Crystal record: Hf4CrFe3 (P4/mmm)

This crystal was built from Ti4CrNi3 (P4/mmm) by replacing Ni by Fe, then replacing Ti by Hf.

How was it computed?
GPAW relaxed the cell in PBEsol, with GPAW's PBE PAW data sets, plane waves to 550 eV, Gaussian smearing of 0.1 eV. That geometry also served for r2SCAN-L (VASP) and LDA (VASP). A copy was also relaxed with the machine-learned potential PET-OMat-S.

Computing times, on virtual CPUs of a shared Intel Xeon server
Method | k-points | One run
PBEsol (GPAW) | 13×13×3 | 3.2 min on 8 CPUs
LDA (VASP) | 13×13×3 | not given
r2SCAN-L (VASP) | 13×13×3 | not given
PET-OMat-S | n/a | under 1 s on 1 CPU
PBEsol+DMFT (w2dynamics) | 12×12×4 | not given
One run is the wall time to compute the 8-atom cell from scratch, at fixed geometry with those k-points, plus any analysis of its bands, orbitals and charges, which differs between methods. DMFT's k-points and times are for primitive cells, which can have fewer atoms, and one run covers its bands and all the iterations of its loop.

r2SCAN-L is an orbital-free form of r2SCAN, which takes the density's Laplacian in place of the kinetic energy density. The density of states is a broadened average over interpolated bands, and can be 20% or more from the value at the Fermi level itself. The spins were started parallel, and another order may lie lower.

Where are the atoms?
data_Hf4CrFe3
_symmetry_space_group_name_H-M 'P4/mmm'
_symmetry_Int_Tables_number 123
_cell_length_a 3.12
_cell_length_b 3.12
_cell_length_c 12.576
_cell_angle_alpha 90
_cell_angle_beta 90
_cell_angle_gamma 90
loop_
_atom_site_label
_atom_site_fract_x
_atom_site_fract_y
_atom_site_fract_z
Hf1 0 0 0.1298
Hf2 0 0 0.3766
Cr1 0.5 0.5 0
Fe1 0.5 0.5 0.5
Fe2 0.5 0.5 0.2547

What does the calculation predict?
Property | Method and value
Formation energy (eV/atom) | PET-OMat-S gives −0.214
Spin moment per atom (μB) | PBEsol gives 0.18, r2SCAN-L gives 0.18, LDA gives 0.14
Volume per atom (Å³) | PBEsol gives 15.30, PET-OMat-S gives 15.77
Bulk modulus (GPa) | PET-OMat-S gives 151
Density of states at E_F (states/eV per atom) | PBEsol gives 0.64, r2SCAN-L gives 0.55, LDA gives 0.76

It has no band gap in PBEsol, and the states at the Fermi level are mainly Fe d and Cr d. Dynamical mean-field theory (PBEsol+DMFT in w2dynamics; U = 4.5 eV and J = 0.7 eV on Cr d; U = 6.6 eV and J = 0.82 eV on Fe d) describes the paramagnet at 600 K. Such results depend on U and J. The paramagnet is a metal whose quasiparticles are damped, so its mass enhancement is rough. It has a mass enhancement of 2.0 and unscreened d moments of up to 1.5 μB.

What is known of its stability?
At 0 K, PET-OMat-S finds no imaginary vibration in a supercell of 32 atoms.